Tetragonal BaZnGa2Ge from first principles

This crystal was built from BaZnGa2Al (I-4m2) by replacing Al by Ge.

How was it computed?
r2SCAN: meta-GGA DFT, gave the structure
PBEsol: plane-wave DFT, relaxed for itself

Computing times, on virtual CPUs of a shared AMD EPYC server
Method | k-points | One run
r2SCAN | 9×9×9 | 66 s on 1 CPU
PBEsol | 9×9×9 | 44 s on 1 CPU
r2SCAN+rVV10 | 9×9×9 | 43 s on 1 CPU
HSE06 | 7×7×7 | 69 s on 4 CPUs
One run is the wall time to compute the 5-atom cell from scratch, at fixed geometry with those k-points, plus any analysis of its bands, orbitals and charges, which differs between methods.

The plasma energy is the unscreened one, from the bands' slopes on the Fermi surface, which was sampled on a fine grid of its own, and not on the k-mesh. It is not the plasmon's energy, which is shifted by transitions between bands. Among metals that have been measured, Drude fits to optical data mostly come within 10% of such values for simple and noble metals. They are up to about 40% lower for transition metals and their compounds, and lower still for strongly correlated ones. The mean over directions is a root mean square, and can be far from the value in any one direction: here the values in the basal plane and along c differ by a factor of up to 1.7. The resistivity is only the part that phonons cause in a perfect, ordered crystal, by the Boltzmann equation with harmonic phonons and no thermal expansion. In tests, half of 74 compounds measured 1.1 to 2 times r2SCAN's value, or 1.2 to 2.1 times PBEsol's, in part from their defects. A quarter measured more, carbides often several times as much, and a few about a third less than was computed. The mean over directions is the inverse of the mean conductivity, and is near a polycrystal's value.

What does the calculation predict?
Method | Formation energy (eV/atom) | Volume per atom (Å³) | Resistivity from phonons at 300 K (mean over directions), in μΩ cm | Drude plasma energy (mean over directions), in eV
r2SCAN | −0.409 | 22.18 | 45.6 | 4.05
PBEsol | −0.404 | 21.50 | 38.0 | 4.10

It has no band gap in r2SCAN. It has none in HSE06 either.

What is known of its stability?
At 0 K, r2SCAN finds no imaginary vibration in a supercell of 135 atoms.

Where are the atoms?
The crystal is tetragonal (I-4m2). Its primitive cell in fractional coordinates:
a, b, c = 4.574, 4.574, 6.21 Å; α, β, γ = 111.61°, 68.39°, 90°
Ge 0.75 0.75 0.5
Zn 0.25 0.25 0.5
Ga 0.3773 0.6227 0.2454
Ga 0.6227 0.3773 0.7546
Ba 0 0 0